Relaxed structures: Hf4ZrC5

The amount of W in Hf4ZrC5 was varied, by putting it in place of one Hf atom (site 1 of 2) in cells of 30 and 10 atoms. In each cell the atoms and the lattice relaxed.

W substituting for Hf (site 1 of 2) in Hf4ZrC5 (R-3m), 8.33% W, relaxed in PBE (VASP):
30
Lattice="0.0003 -5.6785 -0.0001 -4.9176 2.8395 -0.0001 -1.6393 -0.9465 -13.3843" pbc="T T T"
Hf -4.916 -2.84 -12.054
Hf -1.641 -2.84 -12.054
Hf -3.278 0.002 -12.053
C -1.639 -4.733 -10.72
C -3.279 -1.892 -10.72
C -4.917 0.947 -10.72
Hf -3.275 -3.784 -9.378
Hf -1.639 -0.95 -9.378
Hf -4.921 -0.945 -9.378
C -4.918 -2.839 -8.036
C -1.639 -2.839 -8.032
C -3.278 0 -8.036
Zr -1.639 -4.736 -6.677
Zr -3.281 -1.891 -6.677
Zr -4.915 0.948 -6.677
C -3.23 -3.758 -5.273
C -1.639 -1.001 -5.273
C -4.965 -0.919 -5.273
Hf -4.918 -2.839 -3.995
W -1.639 -2.839 -4.022
Hf -3.278 0 -3.995
C -1.639 -4.691 -2.714
C -3.243 -1.913 -2.714
C -4.953 0.926 -2.714
Hf -3.278 -3.786 -1.348
Hf -4.917 -0.947 -1.348
Hf -1.639 -0.946 -1.348
C -4.917 -2.839 -0.024
C -1.639 -2.839 -0.032
C -3.278 0 -0.024

W substituting for Hf (site 1 of 2) in Hf4ZrC5 (R-3m), 25% W, relaxed in PBE (VASP):
10
Lattice="-3.2496 0 0 1.6248 -2.8142 0 0 -1.8762 13.2823" pbc="T T T"
Hf 0 -1.876 1.301
C -1.625 -0.938 2.643
Hf -1.625 -2.814 3.994
C 0 -1.876 5.346
Zr 0 -3.752 6.716
C -1.625 -2.814 8.121
W 0 -1.876 9.307
C 0 -3.752 10.519
Hf -1.625 -2.814 11.887
C 0 -1.876 13.217
